Crystal record: Nb3Ru6TiAl2 (Immm)

This crystal was derived from NbRu2Al (Fm-3m) by replacing 33.3% of the Al by Ti in an ordered pattern.

The geometry is from r2SCAN (500 eV cutoff) under symmetry constraints. Values from the hybrid HSE06, PBEsol and the machine-learned potential PET-OMAD-S follow a separate relaxation.

Computing times, on virtual CPUs of a shared Intel Xeon server
Method | k-points | One run
r2SCAN | 8×8×8 | 2.1 min on 2 CPUs
PBEsol | 8×8×8 | 2.5 min on 2 CPUs
r2SCAN+rVV10 | 8×8×8 | 90 s on 2 CPUs
HSE06 | 8×8×8 | 87 s on 16 CPUs
HISS | 8×8×8 | 1.7 min on 16 CPUs
PET-OMAD-S | n/a | under 1 s on 1 CPU
One run is the wall time to compute the 12-atom cell from scratch, at fixed geometry with those k-points, plus any analysis of its bands, orbitals and charges, which differs between methods.

HSE06 tends to make a metal's bands too wide and its moments too large, so a GGA is often nearer to measurement. The density of states is a broadened average over interpolated bands, and can be 20% or more from the value at the Fermi level itself.

The crystal is orthorhombic (Immm). Its primitive cell in fractional coordinates:
a, b, c = 4.368, 6.175, 7.569 Å; α, β, γ = 114.07°, 106.77°, 90°
Ti 0.6667 0.1667 0.3333
Al 0.0007 0.5007 0.0013
Al 0.3327 0.8327 0.6654
Nb 0.9969 0.9969 0.9938
Nb 0.3364 0.3364 0.6728
Nb 0.6667 0.6667 0.3333
Ru 0.8328 0.0833 0.6655
Ru 0.1667 0.4154 0.3333
Ru 0.5006 0.7512 0.0012
Ru 0.5006 0.25 0.0012
Ru 0.8328 0.5822 0.6655
Ru 0.1667 0.9179 0.3333

Property | r2SCAN | HSE06 | PBEsol | PET-OMAD-S
Formation energy (eV/atom) | −0.680 | −0.844 | −0.582 | −0.584
Volume per atom (Å³) | 14.73 | 14.53 | 14.51 | 14.52
Bulk modulus (GPa) | 246 | n/a | 249 | 228
Density of states within 0.4 eV of E_F (states/eV per atom) | 0.46 | 0.25 | 0.46 | n/a
Shear modulus (GPa) | 127 | n/a | 121 | 113
Debye temperature from elasticity (K) | 501 | n/a | 489 | 472

It has no band gap in r2SCAN, and the states at the Fermi level are mainly Ru d and Nb d. It has none in HSE06 or HISS either.

At 0 K, PBEsol finds no imaginary vibration at the zone centre.